Crystal record: CsKCdPbO4 (P2/m)

CsKCdPbO4 was derived from K2CdPbO4 (P2/m) by replacing 50% of the K by Cs in an ordered pattern.

How was it computed?
VASP relaxed the cell in r2SCAN, with PBE PAW potentials (O, K_sv, Cd, Cs_sv, Pb_d), a 520 eV cutoff, Gaussian smearing of 0.02 eV. That geometry also served for the hybrid HSE06 (VASP). A copy was also relaxed with PBEsol (GPAW).

Computing times, on virtual CPUs of a shared Intel Xeon server
Method | k-points | One run
r2SCAN (VASP) | 5×7×4 | not given
PBEsol (GPAW) | 5×7×4 | 4.6 min on 2 CPUs
r2SCAN+D3(BJ) (GPAW) | 5×7×4 | 6.5 min on 8 CPUs
mBEEF (VASP) | 5×7×4 | not given
DD-r2SCANH (VASP) | 3×4×2 | not given
HSE06 (VASP) | 3×4×2 | not given
One run is the wall time to compute the 8-atom cell from scratch, at fixed geometry with those k-points, plus any analysis of its bands, orbitals and charges, which differs between methods. One run of DD-r2SCANH (VASP) leaves out the run for its permittivity.

Spin-orbit coupling is left out of the properties listed below, though the crystal holds Pb.

Where are the atoms?
The crystal is monoclinic (P2/m). Its primitive cell in extended XYZ format, in Å:
8
Lattice="5.97 0 -0.2479 0 3.5058 0 -2.2364 0 6.6431" pbc="T T T"
O -0.162 0 4.529
O 3.895 0 1.866
O 0.702 1.753 2.193
O 3.031 1.753 4.202
Cs 0 0 0
K 2.985 1.753 -0.124
Cd 1.867 0 3.198
Pb -1.118 1.753 3.322

What does the calculation predict?
Property | Method and value
Band gap (eV) | r2SCAN gives 1.09, HSE06 gives 2.02, PBEsol gives 0.65
Formation energy (eV/atom) | r2SCAN gives −1.299, PBEsol gives −1.175
Volume per atom (Å³) | r2SCAN gives 17.14, PBEsol gives 16.75
Bulk modulus (GPa) | r2SCAN gives 79, PBEsol gives 78

In r2SCAN the gap is indirect; the valence edge is mainly O p; the conduction edge is mainly O p and Pb s. The hybrid DD-r2SCANH in the program VASP disagrees on the band gap, giving 2.64 eV.

What is known of its stability?
At 0 K, PBEsol finds a vibration that is very soft or unstable. Its r2SCAN energy of mixing from K2CdPbO4 and Cs2CdPbO4 in the P2/m structure is +42 meV/atom.